Relaxed structures: NbWAlC

In NbWAlC, one Al atom in 8 was replaced by Ge or Hg. All runs used one cell of 32 atoms, in which the atoms and the lattice relaxed.

NbWAlC (P-3m1), relaxed in r2SCAN+SOC:
{"group": "P-3m1", "cell": {"a": 3.055, "c": 13.694}, "sites": [["Al", "2d", "1/3", "2/3", 0.7426], ["C", "1a", 0, 0, 0], ["C", "1b", 0, 0, 0.5], ["Nb", "2d", "1/3", "2/3", 0.0924], ["W", "2d", "1/3", "2/3", 0.4129]]}

NbWAlC (P-3m1), relaxed in HSE06:
{"group": "P-3m1", "cell": {"a": 3.055, "c": 13.576}, "sites": [["Al", "2d", "1/3", "2/3", 0.7424], ["C", "1a", 0, 0, 0], ["C", "1b", 0, 0, 0.5], ["Nb", "2d", "1/3", "2/3", 0.0916], ["W", "2d", "1/3", "2/3", 0.4135]]}

NbWAlC (P-3m1), relaxed in HISS+SOC:
{"group": "P-3m1", "cell": {"a": 3.04, "c": 13.581}, "sites": [["Al", "2d", "1/3", "2/3", 0.7425], ["C", "1a", 0, 0, 0], ["C", "1b", 0, 0, 0.5], ["Nb", "2d", "1/3", "2/3", 0.0916], ["W", "2d", "1/3", "2/3", 0.4138]]}

Ge substituting for Al in NbWAlC (P-3m1), 1 in 8, relaxed in r2SCAN:
{"group": "P3m1", "cell": {"a": 6.143, "c": 13.557}, "sites": [["Al", "1b", "1/3", "2/3", 0.2579], ["Al", "3d", 0.0023, 0.5012, 0.742], ["Al", "3d", 0.3342, 0.1671, 0.2578], ["C", "1c", "2/3", "1/3", 0.5033], ["C", "1c", "2/3", "1/3", 0.9981], ["C", "3d", 0.1664, 0.3327, 0.999], ["C", "3d", 0.1666, 0.3332, 0.5005], ["Ge", "1a", 0, 0, 0.7424], ["Nb", "1a", 0, 0, 0.0919], ["Nb", "1b", "1/3", "2/3", 0.9069], ["Nb", "3d", 0.3318, 0.1659, 0.9055], ["Nb", "3d", 0.5001, 0.0003, 0.0912], ["W", "1a", 0, 0, 0.4131], ["W", "1b", "1/3", "2/3", 0.5877], ["W", "3d", 0.3277, 0.1639, 0.5886], ["W", "3d", 0.5002, 0.0004, 0.4149]]}

Ge substituting for Al in NbWAlC (P-3m1), 1 in 8, relaxed in PBEsol:
{"group": "P3m1", "cell": {"a": 6.118, "c": 13.493}, "sites": [["Al", "1b", "1/3", "2/3", 0.2572], ["Al", "3d", 0.0027, 0.5014, 0.7428], ["Al", "3d", 0.3341, 0.1671, 0.257], ["C", "1c", "2/3", "1/3", 0.5034], ["C", "1c", "2/3", "1/3", 0.9981], ["C", "3d", 0.1664, 0.3327, 0.9991], ["C", "3d", 0.1666, 0.3331, 0.5004], ["Ge", "1a", 0, 0, 0.7432], ["Nb", "1a", 0, 0, 0.0912], ["Nb", "1b", "1/3", "2/3", 0.9078], ["Nb", "3d", 0.3317, 0.1659, 0.9062], ["Nb", "3d", 0.5001, 0.0002, 0.0905], ["W", "1a", 0, 0, 0.413], ["W", "1b", "1/3", "2/3", 0.5875], ["W", "3d", 0.3278, 0.1639, 0.5886], ["W", "3d", 0.5003, 0.0006, 0.4148]]}

Ge substituting for Al in NbWAlC (P-3m1), 1 in 8, relaxed in r2SCAN+SOC:
{"group": "P3m1", "cell": {"a": 6.139, "c": 13.567}, "sites": [["Al", "1b", "1/3", "2/3", 0.2578], ["Al", "3d", 0.0023, 0.5012, 0.7422], ["Al", "3d", 0.3342, 0.1671, 0.2576], ["C", "1c", "2/3", "1/3", 0.5035], ["C", "1c", "2/3", "1/3", 0.9981], ["C", "3d", 0.1664, 0.3328, 0.9991], ["C", "3d", 0.1667, 0.3334, 0.5003], ["Ge", "1a", 0, 0, 0.7427], ["Nb", "1a", 0, 0, 0.0919], ["Nb", "1b", "1/3", "2/3", 0.9071], ["Nb", "3d", 0.3318, 0.1659, 0.9056], ["Nb", "3d", 0.5002, 0.0003, 0.0912], ["W", "1a", 0, 0, 0.413], ["W", "1b", "1/3", "2/3", 0.5877], ["W", "3d", 0.3272, 0.1636, 0.5885], ["W", "3d", 0.5002, 0.0005, 0.4149]]}

Ge substituting for Al in NbWAlC (P-3m1), 1 in 8, relaxed in HSE06:
{"group": "P3m1", "cell": {"a": 6.133, "c": 13.469}, "sites": [["Al", "1b", "1/3", "2/3", 0.2577], ["Al", "3d", 0.0025, 0.5012, 0.7423], ["Al", "3d", 0.334, 0.167, 0.2576], ["C", "1c", "2/3", "1/3", 0.5033], ["C", "1c", "2/3", "1/3", 0.9981], ["C", "3d", 0.1663, 0.3326, 0.999], ["C", "3d", 0.1666, 0.3332, 0.5004], ["Ge", "1a", 0, 0, 0.7426], ["Nb", "1a", 0, 0, 0.0909], ["Nb", "1b", "1/3", "2/3", 0.9079], ["Nb", "3d", 0.3318, 0.1659, 0.9064], ["Nb", "3d", 0.5001, 0.0003, 0.0902], ["W", "1a", 0, 0, 0.4136], ["W", "1b", "1/3", "2/3", 0.5873], ["W", "3d", 0.3278, 0.1639, 0.5883], ["W", "3d", 0.5003, 0.0006, 0.4153]]}

Ge substituting for Al in NbWAlC (P-3m1), 1 in 8, relaxed in HISS+SOC:
{"group": "P3m1", "cell": {"a": 6.112, "c": 13.443}, "sites": [["Al", "1b", "1/3", "2/3", 0.2579], ["Al", "3d", 0.0021, 0.501, 0.7422], ["Al", "3d", 0.3341, 0.167, 0.2577], ["C", "1c", "2/3", "1/3", 0.5038], ["C", "1c", "2/3", "1/3", 0.998], ["C", "3d", 0.1664, 0.3328, 0.999], ["C", "3d", 0.1669, 0.3339, 0.5003], ["Ge", "1a", 0, 0, 0.7426], ["Nb", "1a", 0, 0, 0.0909], ["Nb", "1b", "1/3", "2/3", 0.908], ["Nb", "3d", 0.3314, 0.1657, 0.9064], ["Nb", "3d", 0.5002, 0.0004, 0.0901], ["W", "1a", 0, 0, 0.4138], ["W", "1b", "1/3", "2/3", 0.5872], ["W", "3d", 0.3266, 0.1633, 0.5877], ["W", "3d", 0.5002, 0.0004, 0.4159]]}

Hg substituting for Al in NbWAlC (P-3m1), 1 in 8, relaxed in r2SCAN:
{"group": "P3m1", "cell": {"a": 6.125, "c": 13.792}, "sites": [["Al", "1b", "1/3", "2/3", 0.2576], ["Al", "3d", 0.3336, 0.1668, 0.2576], ["Al", "3d", 0.5019, 0.0038, 0.7419], ["C", "1c", "2/3", "1/3", 0.0024], ["C", "1c", "2/3", "1/3", 0.4975], ["C", "3d", 0.1666, 0.3333, 0.002], ["C", "3d", 0.1673, 0.3346, 0.4978], ["Hg", "1a", 0, 0, 0.746], ["Nb", "1a", 0, 0, 0.0938], ["Nb", "1b", "1/3", "2/3", 0.9099], ["Nb", "3d", 0.0003, 0.5001, 0.0938], ["Nb", "3d", 0.3347, 0.1674, 0.9117], ["W", "1a", 0, 0, 0.411], ["W", "1b", "1/3", "2/3", 0.5863], ["W", "3d", 0.0005, 0.5002, 0.4113], ["W", "3d", 0.336, 0.168, 0.5824]]}

Hg substituting for Al in NbWAlC (P-3m1), 1 in 8, relaxed in PBEsol:
{"group": "P3m1", "cell": {"a": 6.092, "c": 13.751}, "sites": [["Al", "1b", "1/3", "2/3", 0.2566], ["Al", "3d", 0.3335, 0.1667, 0.2567], ["Al", "3d", 0.5013, 0.0026, 0.743], ["C", "1c", "2/3", "1/3", 0.0023], ["C", "1c", "2/3", "1/3", 0.4977], ["C", "3d", 0.1666, 0.3333, 0.002], ["C", "3d", 0.1672, 0.3345, 0.4978], ["Hg", "1a", 0, 0, 0.7466], ["Nb", "1a", 0, 0, 0.0931], ["Nb", "1b", "1/3", "2/3", 0.9107], ["Nb", "3d", 0.0002, 0.5001, 0.0931], ["Nb", "3d", 0.3346, 0.1673, 0.9121], ["W", "1a", 0, 0, 0.411], ["W", "1b", "1/3", "2/3", 0.5861], ["W", "3d", 0.0002, 0.5001, 0.4111], ["W", "3d", 0.3354, 0.1677, 0.5828]]}

Hg substituting for Al in NbWAlC (P-3m1), 1 in 8, relaxed in r2SCAN+SOC:
{"group": "P3m1", "cell": {"a": 6.121, "c": 13.798}, "sites": [["Al", "1b", "1/3", "2/3", 0.2574], ["Al", "3d", 0.3334, 0.1667, 0.2575], ["Al", "3d", 0.5017, 0.0034, 0.7421], ["C", "1c", "2/3", "1/3", 0.0021], ["C", "1c", "2/3", "1/3", 0.4976], ["C", "3d", 0.1666, 0.3333, 0.0019], ["C", "3d", 0.1672, 0.3344, 0.498], ["Hg", "1a", 0, 0, 0.7459], ["Nb", "1a", 0, 0, 0.0937], ["Nb", "1b", "1/3", "2/3", 0.9098], ["Nb", "3d", 0.0002, 0.5001, 0.0937], ["Nb", "3d", 0.3345, 0.1673, 0.9115], ["W", "1a", 0, 0, 0.4113], ["W", "1b", "1/3", "2/3", 0.5864], ["W", "3d", 0.0004, 0.5002, 0.4115], ["W", "3d", 0.3362, 0.1681, 0.5826]]}

Hg substituting for Al in NbWAlC (P-3m1), 1 in 8, relaxed in HSE06:
{"group": "P3m1", "cell": {"a": 6.118, "c": 13.694}, "sites": [["Al", "1b", "1/3", "2/3", 0.2577], ["Al", "3d", 0.3342, 0.1671, 0.2576], ["Al", "3d", 0.5018, 0.0037, 0.7419], ["C", "1c", "2/3", "1/3", 0.0025], ["C", "1c", "2/3", "1/3", 0.4979], ["C", "3d", 0.1666, 0.3331, 0.0021], ["C", "3d", 0.1672, 0.3343, 0.4975], ["Hg", "1a", 0, 0, 0.7463], ["Nb", "1a", 0, 0, 0.0932], ["Nb", "1b", "1/3", "2/3", 0.9108], ["Nb", "3d", 0.0004, 0.5002, 0.0931], ["Nb", "3d", 0.3348, 0.1674, 0.9126], ["W", "1a", 0, 0, 0.4111], ["W", "1b", "1/3", "2/3", 0.5853], ["W", "3d", 0.0001, 0.5001, 0.4118], ["W", "3d", 0.3352, 0.1676, 0.5817]]}

Hg substituting for Al in NbWAlC (P-3m1), 1 in 8, relaxed in HISS+SOC:
{"group": "P3m1", "cell": {"a": 6.093, "c": 13.678}, "sites": [["Al", "1b", "1/3", "2/3", 0.2577], ["Al", "3d", 0.3338, 0.1669, 0.2577], ["Al", "3d", 0.5016, 0.0033, 0.7418], ["C", "1c", "2/3", "1/3", 0.0022], ["C", "1c", "2/3", "1/3", 0.4979], ["C", "3d", 0.1665, 0.3331, 0.002], ["C", "3d", 0.1671, 0.3341, 0.4977], ["Hg", "1a", 0, 0, 0.7459], ["Nb", "1a", 0, 0, 0.093], ["Nb", "1b", "1/3", "2/3", 0.9109], ["Nb", "3d", 0.0003, 0.5001, 0.0929], ["Nb", "3d", 0.3344, 0.1672, 0.9123], ["W", "1a", 0, 0, 0.4117], ["W", "1b", "1/3", "2/3", 0.5851], ["W", "3d", 0.0003, 0.5002, 0.4124], ["W", "3d", 0.3355, 0.1678, 0.5816]]}
